Relaxed structures: CuSeS

Films of CuSeS with (100) faces were cut to different thicknesses. Each has the bulk's composition, and bare surfaces. Indices refer to the conventional cell of the ordered crystal (Pca21). The in-plane lattice was held at the bulk's, and all atoms relaxed.

The (100) surface of CuSeS (Pca21), 6.0 Å film, relaxed in PBE (GPAW):
12
Lattice="6.0172 0 0 0 6.0095 0 0 0 17.2951" pbc="T T F"
Se 3.793 3.707 6.505
S 0.768 5.273 6.47
Cu 1.44 3.164 7.333
Cu 4.673 5.88 7.377
Se 2.177 0.677 7.496
S 5.201 2.332 7.585
S 5.201 5.336 9.71
Se 2.177 3.682 9.799
Cu 4.673 2.876 9.919
Cu 1.44 0.159 9.962
Se 3.793 0.702 10.79
S 0.768 2.268 10.825

The (100) surface of CuSeS (Pca21), 9.0 Å film, relaxed in PBE (GPAW):
18
Lattice="6.0172 0 0 0 6.0095 0 0 0 20.298" pbc="T T F"
Se 3.784 3.678 6.449
S 0.768 5.307 6.486
Cu 1.418 3.148 7.277
Cu 4.641 5.904 7.304
Se 2.121 0.648 7.619
S 5.141 2.357 7.619
Se 2.189 3.678 9.621
S 5.194 5.327 9.56
Cu 4.638 3.007 10.077
Cu 1.379 0.002 10.221
Se 3.828 0.673 10.677
S 0.823 2.323 10.738
Se 3.896 3.652 12.679
S 0.876 5.361 12.679
Cu 4.599 0.143 13.022
Cu 1.377 2.899 12.994
Se 2.233 0.673 13.849
S 5.249 2.302 13.812

The (100) surface of CuSeS (Pca21), 12.0 Å film, relaxed in PBE (GPAW):
24
Lattice="6.0172 0 0 0 6.0095 0 0 0 23.301" pbc="T T F"
Se 3.768 3.69 6.474
S 0.733 5.306 6.513
Cu 1.374 3.13 7.269
Cu 4.603 5.918 7.333
Se 2.103 0.656 7.623
S 5.116 2.355 7.647
Se 2.215 3.654 9.569
S 5.228 5.349 9.565
Cu 4.679 2.991 10.065
Cu 1.451 0.026 10.189
Se 3.926 0.627 10.808
S 0.907 2.356 10.797
Se 3.926 3.631 12.493
S 0.907 5.361 12.504
Cu 1.451 3.031 13.112
Cu 4.679 5.995 13.236
Se 2.215 0.649 13.732
S 5.228 2.344 13.736
Se 2.103 3.661 15.678
S 5.116 5.36 15.654
Cu 1.374 0.125 16.032
Cu 4.603 2.914 15.968
Se 3.768 0.685 16.827
S 0.733 2.301 16.788
